Relaxed structures: LaPb3

In LaPb3, a fraction x of the Pb atoms was replaced by Sn. Every composition used one cell of 4 atoms with 3 of these sites, and the atoms and the lattice relaxed.

LaPb3 (Pm-3m), relaxed in WC (SIESTA):
{"group": "Pm-3m", "cell": {"a": 4.908}, "sites": [["La", "1a", 0, 0, 0], ["Pb", "3c", 0, 0.5, 0.5]]}

LaSnPb2 (P4/mmm), relaxed in PBEsol (VASP):
{"group": "P4/mmm", "cell": {"a": 4.835, "c": 4.833}, "sites": [["La", "1a", 0, 0, 0], ["Pb", "2e", 0, 0.5, 0.5], ["Sn", "1c", 0.5, 0.5, 0]]}

LaSnPb2 (P4/mmm), relaxed in r2SCAN (GPAW):
{"group": "P4/mmm", "cell": {"a": 4.901, "c": 4.893}, "sites": [["La", "1a", 0, 0, 0], ["Pb", "2e", 0, 0.5, 0.5], ["Sn", "1c", 0.5, 0.5, 0]]}

LaSnPb2 (P4/mmm), relaxed in WC (SIESTA):
{"group": "P4/mmm", "cell": {"a": 4.862, "c": 4.865}, "sites": [["La", "1a", 0, 0, 0], ["Pb", "2e", 0, 0.5, 0.5], ["Sn", "1c", 0.5, 0.5, 0]]}

LaSn2Pb (P4/mmm), relaxed in PBEsol (VASP):
{"group": "P4/mmm", "cell": {"a": 4.783, "c": 4.789}, "sites": [["La", "1a", 0, 0, 0], ["Pb", "1c", 0.5, 0.5, 0], ["Sn", "2e", 0, 0.5, 0.5]]}

LaSn2Pb (P4/mmm), relaxed in WC (SIESTA):
{"group": "P4/mmm", "cell": {"a": 4.811, "c": 4.814}, "sites": [["La", "1a", 0, 0, 0], ["Pb", "1c", 0.5, 0.5, 0], ["Sn", "2e", 0, 0.5, 0.5]]}

LaSn3 (Pm-3m), relaxed in PBEsol (VASP):
{"group": "Pm-3m", "cell": {"a": 4.731}, "sites": [["La", "1a", 0, 0, 0], ["Sn", "3c", 0, 0.5, 0.5]]}

LaSn3 (Pm-3m), relaxed in WC (SIESTA):
{"group": "Pm-3m", "cell": {"a": 4.76}, "sites": [["La", "1a", 0, 0, 0], ["Sn", "3c", 0, 0.5, 0.5]]}
